Crystal record: PNO2F6 (Cmmm)

The starting structure is a calculated one, made by putting other elements into a structure from the Materials Project or the Crystallography Open Database and relaxing it with the learned potential PET-OMat.

Method
The geometry is from HSE06+D3 (VASP, 520 eV cutoff) under symmetry constraints. Values from r2SCAN+D3(BJ) (our DFT code) and the machine-learned potential SevenNet-0+D3(BJ) follow a separate relaxation.

Computing times, on virtual CPUs of a shared AMD EPYC server
Method | k-points | One run
HSE06+D3 (VASP) | 3×3×3 | not given
r2SCAN+D3(BJ) (our DFT code) | 6×6×5 | 29 s on 1 CPU
mBJ (VASP) | 6×6×5 | not given
TASK (VASP) | 6×6×5 | not given
HISS (our DFT code) | 3×3×3 | 30 s on 1 CPU
HSE06+BSE (VASP) | 7×7×6 | not given
SevenNet-0+D3(BJ) | n/a | under 1 s on 1 CPU
One run is the wall time to compute the 10-atom cell from scratch, at fixed geometry with those k-points, plus any analysis of its bands, orbitals and charges, which differs between methods. Semilocal runs correct the energies, forces and stresses of HSE06+D3 (VASP) for a coarse k-mesh, and a single run's time leaves them out. The time of a method with +BSE in its name includes its semilocal bands and screening, but not the run whose gap it borrows.

The formation energy's elemental references include orthorhombic P. HSE06+D3 (VASP): In tests on layered crystals, this functional mostly had a layer's own lattice within 1%, but put the layers 2 to 3% too far apart. The HSE06+D3 k-mesh is coarse, which can put its gap about 0.1 eV off.

Structure
The crystal is orthorhombic (Cmmm). Its primitive cell in fractional coordinates:
a, b, c = 4.817, 4.817, 5.265 Å; α, β, γ = 90°, 90°, 95.4°
N 0.5 0.5 0.5
O 0.6574 0.3426 0.5
O 0.3426 0.6574 0.5
F 0.7751 0.2249 0
F 0.2249 0.7751 0
F 0.1758 0.1758 0.2179
F 0.8242 0.8242 0.7821
F 0.8242 0.8242 0.2179
F 0.1758 0.1758 0.7821
P 0 0 0

Properties
Band gap (eV): HSE06+D3 gives 5.34, r2SCAN+D3(BJ) gives 3.73
Formation energy (eV/atom): r2SCAN+D3(BJ) gives −1.963, SevenNet-0+D3(BJ) gives −1.816
Volume per atom (Å³): HSE06+D3 gives 12.16, r2SCAN+D3(BJ) gives 11.61, SevenNet-0+D3(BJ) gives 12.49
Bulk modulus (GPa): SevenNet-0+D3(BJ) gives 26

In VASP, rVV10 gives a volume per atom of 11.57 Å³ (while in our DFT code it gives 11.85 Å³). Excitons were added by the Bethe-Salpeter equation (HSE06+BSE, in VASP), on PBEsol bands moved rigidly to the gap of HSE06+D3. In tests, such excitons' binding energies lay up to 35% above those of published calculations. The ions are held still. In a polar crystal their screening weakens the real binding, at times severalfold if it is well under 1 eV. HSE06's gap is often 1 to 3 eV too narrow in a wide-gap crystal, and about 1 eV in a thin film, which puts the excitons too low by as much, and an index up to 15% too high. In HSE06+BSE, the lowest direct exciton's binding energy is 2.94 eV and the lowest bright exciton's energy is 3.79 eV. The binding energy counts from the smallest direct gap, and that exciton is dark or weak.

Stability
At 0 K, HSE06+D3 finds no imaginary vibration at the zone centre, though rVV10 in the program VASP finds it unstable against strain.